Relaxed structures: Ca2H3Br

Films of Ca2H3Br were cut with (10-10) or (11-20) faces. Each has the bulk's composition, and bare surfaces. The in-plane lattice was held at the bulk's, and all atoms relaxed.

The (10-10) surface of Ca2H3Br (P-3m1), 10.0 Å film, relaxed in HSE06:
18
Lattice="3.903 0 0 0 6.8767 0 0 0 21.895" pbc="T T F"
H 0 6.287 6.429
Ca 0 1.462 6.811
Br 1.951 3.632 7.266
H 1.951 0.638 7.617
Ca 0 5.664 8.529
H 0 1.075 8.885
H 1.951 5.883 9.672
Ca 1.951 1.301 9.911
H 0 0 10.948
Br 0 3.438 10.948
Ca 1.951 5.575 11.984
H 1.951 0.994 12.223
H 0 5.802 13.01
Ca 0 1.213 13.366
H 1.951 6.239 14.278
Br 1.951 3.245 14.629
Ca 0 5.415 15.084
H 0 0.589 15.466

The (10-10) surface of Ca2H3Br (P-3m1), 10.0 Å film, relaxed in PBEsol:
18
Lattice="3.8517 0 0 0 6.7391 0 0 0 21.895" pbc="T T F"
H 0 6.041 6.478
Ca 0 1.354 6.829
Br 1.926 3.465 7.416
H 1.926 0.487 7.661
Ca 0 5.502 8.604
H 0 1.018 8.891
H 1.926 5.752 9.728
Ca 1.926 1.286 9.904
H 0 0 10.948
Br 0 3.37 10.948
Ca 1.926 5.453 11.991
H 1.926 0.987 12.167
H 0 5.721 13.004
Ca 0 1.237 13.291
H 1.926 6.252 14.234
Br 1.926 3.275 14.479
Ca 0 5.385 15.066
H 0 0.698 15.417

The (10-10) surface of Ca2H3Br (P-3m1), 10.0 Å film, relaxed in r2SCAN:
18
Lattice="3.8938 0 0 0 6.8553 0 0 0 21.895" pbc="T T F"
H 0 6.226 6.429
Ca 0 1.425 6.81
Br 1.947 3.584 7.337
H 1.947 0.588 7.62
Ca 0 5.63 8.548
H 0 1.058 8.879
H 1.947 5.863 9.688
Ca 1.947 1.299 9.907
H 0 0 10.948
Br 0 3.428 10.948
Ca 1.947 5.556 11.988
H 1.947 0.993 12.207
H 0 5.797 13.016
Ca 0 1.225 13.347
H 1.947 6.267 14.275
Br 1.947 3.272 14.558
Ca 0 5.43 15.085
H 0 0.629 15.466

The (11-20) surface of Ca2H3Br (P-3m1), 11.6 Å film, relaxed in HSE06:
36
Lattice="6.8767 0 0 0 6.7601 0 0 0 22.6291" pbc="T T F"
H 0.976 0.931 6.22
H 5.901 5.829 6.22
Br 3.438 3.38 6.323
Ca 5.682 1.242 6.592
H 0 3.38 6.637
Ca 1.195 5.518 6.592
H 0 0 8.254
Br 3.438 0 8.295
Ca 1.337 2.243 8.255
Ca 5.539 4.518 8.255
H 5.883 2.27 8.497
H 0.994 4.49 8.497
H 1.051 1.136 10.24
H 5.826 5.624 10.24
Br 3.438 3.38 10.327
Ca 5.622 1.135 10.401
Ca 1.255 5.625 10.401
H 0 3.38 10.522
H 0 0 12.108
Ca 1.255 2.245 12.228
Ca 5.622 4.515 12.228
Br 3.438 0 12.302
H 5.826 2.244 12.389
H 1.051 4.516 12.389
H 0.994 1.11 14.132
H 5.883 5.65 14.132
Br 3.438 3.38 14.334
Ca 5.539 1.138 14.374
H 0 3.38 14.375
Ca 1.337 5.623 14.374
H 0 0 15.993
Ca 1.195 2.138 16.037
Ca 5.682 4.622 16.037
Br 3.438 0 16.306
H 5.901 2.449 16.409
H 0.976 4.311 16.409

The (11-20) surface of Ca2H3Br (P-3m1), 11.6 Å film, relaxed in PBEsol:
36
Lattice="6.7391 0 0 0 6.6713 0 0 0 22.6291" pbc="T T F"
H 0.96 0.932 6.313
H 5.779 5.739 6.313
Br 3.37 3.336 6.399
Ca 5.546 1.231 6.651
H 0 3.336 6.717
Ca 1.194 5.44 6.651
H 0 0 8.315
Ca 1.312 2.217 8.318
Ca 5.427 4.454 8.318
Br 3.37 0 8.362
H 5.758 2.235 8.531
H 0.981 4.436 8.531
H 1.019 1.117 10.278
Br 3.37 3.336 10.339
H 5.72 5.555 10.278
Ca 5.489 1.117 10.406
Ca 1.25 5.554 10.406
H 0 3.336 10.476
H 0 0 12.153
Ca 1.25 2.218 12.223
Ca 5.489 4.453 12.223
Br 3.37 0 12.291
H 5.72 2.219 12.351
H 1.019 4.452 12.351
H 0.981 1.101 14.099
H 5.758 5.571 14.099
Ca 5.427 1.119 14.311
H 0 3.336 14.314
Br 3.37 3.336 14.267
Ca 1.312 5.553 14.311
H 0 0 15.913
Ca 1.194 2.104 15.978
Ca 5.546 4.567 15.978
Br 3.37 0 16.23
H 5.779 2.403 16.316
H 0.96 4.268 16.316

The (11-20) surface of Ca2H3Br (P-3m1), 11.6 Å film, relaxed in r2SCAN:
36
Lattice="6.8553 0 0 0 6.7443 0 0 0 22.6291" pbc="T T F"
H 0.974 0.93 6.235
H 5.881 5.814 6.235
Br 3.428 3.372 6.344
Ca 5.659 1.243 6.602
Ca 1.196 5.501 6.602
H 0 3.372 6.655
H 0 0 8.261
Br 3.428 0 8.316
Ca 1.333 2.237 8.267
Ca 5.523 4.507 8.267
H 5.864 2.264 8.502
H 0.991 4.48 8.502
H 1.042 1.132 10.248
H 5.813 5.612 10.248
Br 3.428 3.372 10.329
Ca 5.599 1.132 10.402
Ca 1.256 5.612 10.402
H 0 3.372 10.516
H 0 0 12.113
Ca 1.256 2.24 12.227
Ca 5.599 4.505 12.227
Br 3.428 0 12.3
H 5.813 2.24 12.381
H 1.042 4.504 12.381
H 0.991 1.108 14.128
H 5.864 5.636 14.128
Br 3.428 3.372 14.313
Ca 5.523 1.135 14.362
H 0 3.372 14.368
Ca 1.333 5.609 14.362
H 0 0 15.975
Ca 1.196 2.129 16.028
Ca 5.659 4.615 16.028
Br 3.428 0 16.285
H 5.881 2.442 16.394
H 0.974 4.302 16.394
